Computed properties of CaLi2ZrS4 (Pc)

CaLi2ZrS4 was modelled from CaCu2ZrS4 (Pc; itself made from NdCuSe2 by substitution) by replacing Cu by Li.

We optimised the atoms and lattice with plane-wave PBEsol in Quantum ESPRESSO, keeping the symmetry. We then ran the hybrid HSE06 (VASP) on the result. For comparison we relaxed it with the machine-learned potential SevenNet-l3i5.

Computing times, on virtual CPUs of a shared server
Method | k-points | One run
PBEsol (Quantum ESPRESSO) | 4×4×4 | 2.8 min on 8 CPUs
mBJ (VASP) | 4×4×4 | not given
HSE06 (VASP) | 3×2×2 | not given
SevenNet-l3i5 | n/a | under 1 s on 1 CPU
One run is the wall time to compute the 16-atom cell from scratch, at fixed geometry with those k-points, plus any analysis of its bands, orbitals and charges, which differs between methods.

An atom moved by 1.2 Å as the cell relaxed, so its bonds may not be those that it was built with. The formation energy's elemental references include the S8 molecule.

Monoclinic, Pc (No. 7), with a = 6.687 Å, b = 7.423 Å, c = 6.383 Å, β = 106.6°
S 2a (0.475, 0.122, 0.561), 2a (0.482, 0.390, 0.041), 2a (0.010, 0.135, 0.737), 2a (0.028, 0.386, 0.250)
Ca 2a (0.746, 0.136, 0.311)
Li 2a (0.231, 0.119, 0.143), 2a (0.773, 0.624, 0.309)
Zr 2a (0.254, 0.641, 0.148)

Li has 6 S at 2.52 to 2.87 Å; Ca has 6 S at 2.74 to 2.81 Å; Zr has 6 S at 2.46 to 2.62 Å.

At 0 K, SevenNet-l3i5 finds no imaginary vibration in a supercell of 64 atoms.

Method | Band gap (eV) | Formation energy (eV/atom) | Volume per atom (Å³) | Bulk modulus (GPa)
PBEsol | 1.65 | −1.649 | 18.98 | n/a
HSE06 | 2.63 | n/a | n/a | n/a
SevenNet-l3i5 | n/a | −1.588 | 19.90 | 52

In PBEsol the gap is nearly direct; the valence edge is mainly S p; the conduction edge is mainly Zr d.